Relaxed structures: Ag2SbGaTe4

The Ag and Sb atoms of Ag2SbGaTe4 were arranged in different patterns on the sites that they share. All patterns used one cell of 16 atoms with 6 of these sites, and the atoms and the lattice relaxed.

Ag2SbGaTe4 (Fmm2), relaxed in r2SCAN (VASP):
{"group": "Fmm2", "cell": {"a": 8.589, "b": 10.091, "c": 12.005}, "sites": [["Ag", "8b", 0.25, 0.25, 0.4985], ["Ga", "4a", 0, 0, 0.7566], ["Sb", "4a", 0, 0, 0.2303], ["Te", "8c", 0, 0.2204, 0.6453], ["Te", "8d", 0.2493, 0, 0.8921]]}

Ag2SbGaTe4 (Fmm2), relaxed in PBEsol (VASP):
{"group": "Fmm2", "cell": {"a": 8.585, "b": 10.048, "c": 11.585}, "sites": [["Ag", "8b", 0.25, 0.25, 0.4984], ["Ga", "4a", 0, 0, 0.758], ["Sb", "4a", 0, 0, 0.2259], ["Te", "8c", 0, 0.222, 0.6437], ["Te", "8d", 0.2495, 0, 0.3953]]}

Ag2SbGaTe4 (C2), relaxed in r2SCAN (VASP):
{"group": "C2", "cell": {"a": 9.167, "b": 12.933, "c": 6.483, "beta": 134.99}, "sites": [["Ag", "2a", 0, 0.7426, 0], ["Ag", "2b", 0, 0.4926, 0.5], ["Ga", "2a", 0, 0.2428, 0], ["Sb", "2b", 0, 0.9927, 0.5], ["Te", "4c", 0.2247, 0.357, 0.9711], ["Te", "4c", 0.2466, 0.6284, 0.522]]}

Ag2SbGaTe4 (C2), relaxed in PBEsol (VASP):
{"group": "C2", "cell": {"a": 9.044, "b": 12.855, "c": 6.395, "beta": 134.99}, "sites": [["Ag", "2a", 0, 0.2574, 0], ["Ag", "2b", 0, 0.0074, 0.5], ["Ga", "2a", 0, 0.7572, 0], ["Sb", "2b", 0, 0.5073, 0.5], ["Te", "4c", 0.2253, 0.8717, 0.484], ["Te", "4c", 0.2412, 0.1429, 0.9667]]}

Ag2SbGaTe4 (Ama2), unstable to distortion according to a learned potential, relaxed in PBEsol (VASP):
{"group": "Ama2", "cell": {"a": 9.114, "b": 8.902, "c": 12.852}, "sites": [["Ag", "4a", 0, 0, 0.7387], ["Ag", "4b", 0.25, 0.2202, 0.487], ["Ga", "4b", 0.25, 0.2724, 0.9956], ["Sb", "4a", 0, 0, 0.2447], ["Te", "4b", 0.25, 0.001, 0.0902], ["Te", "4b", 0.25, 0.4912, 0.1252], ["Te", "8c", 0.0096, 0.2353, 0.88]]}

Ag2SbGaTe4 (Aem2), unstable to distortion according to a learned potential, relaxed in PBEsol (VASP):
{"group": "Aem2", "cell": {"a": 8.926, "b": 9.181, "c": 12.832}, "sites": [["Ag", "4a", 0, 0, 0.2504], ["Ag", "4c", 0.2268, 0.25, 0.4951], ["Ga", "4c", 0.2356, 0.25, 0.9908], ["Sb", "4b", 0.5, 0, 0.2388], ["Te", "4c", 0.0118, 0.25, 0.8638], ["Te", "4c", 0.4995, 0.25, 0.8903], ["Te", "8d", 0.2313, 0.009, 0.1061]]}
